Mn2FeNi (P4mm)

The starting structure is that of Fe (Im-3m), with 1/2 of the Fe replaced by Mn and 1/4 of the Fe replaced by Ni in one ordered arrangement.

The geometry is from PBEsol (Quantum ESPRESSO, 45 Ry cutoff) under symmetry constraints. Values from the machine-learned potential PET-OMat-S follow a separate relaxation.

Computing times, on virtual CPUs of a shared server
Method | k-points | One run
PBEsol (Quantum ESPRESSO) | 16×16×6 | 3 min on 8 CPUs
PET-OMat-S | n/a | under 1 s on 1 CPU
One run is the wall time to compute the 4-atom cell from scratch, at fixed geometry with those k-points, plus any analysis of its bands, orbitals and charges, which differs between methods.

The formation energy's elemental references include antiferromagnetic fcc Mn. Bulk Mn2FeNi was computed with parallel spins. At its relaxed geometry under PBEsol, the lower of two antiparallel starts ends within 15 meV per magnetic atom, so the true order is left open.

data_Mn2FeNi
_symmetry_space_group_name_H-M 'P4mm'
_symmetry_Int_Tables_number 99
_cell_length_a 2.451
_cell_length_b 2.451
_cell_length_c 7.006
_cell_angle_alpha 90
_cell_angle_beta 90
_cell_angle_gamma 90
loop_
_atom_site_label
_atom_site_fract_x
_atom_site_fract_y
_atom_site_fract_z
Mn1 0 0 0.5049
Mn2 0.5 0.5 0.7489
Fe1 0 0 0.9961
Ni1 0.5 0.5 0.2502

Property | Method and value
Formation energy (eV/atom) | PET-OMat-S gives 0.008
Volume per atom (Å³) | PET-OMat-S gives 11.15
Bulk modulus (GPa) | PET-OMat-S gives 108

The force field MEAM disagrees on the bulk modulus, giving 153 GPa.

At 0 K, PET-OMat-S finds no imaginary vibration in a supercell of 64 atoms.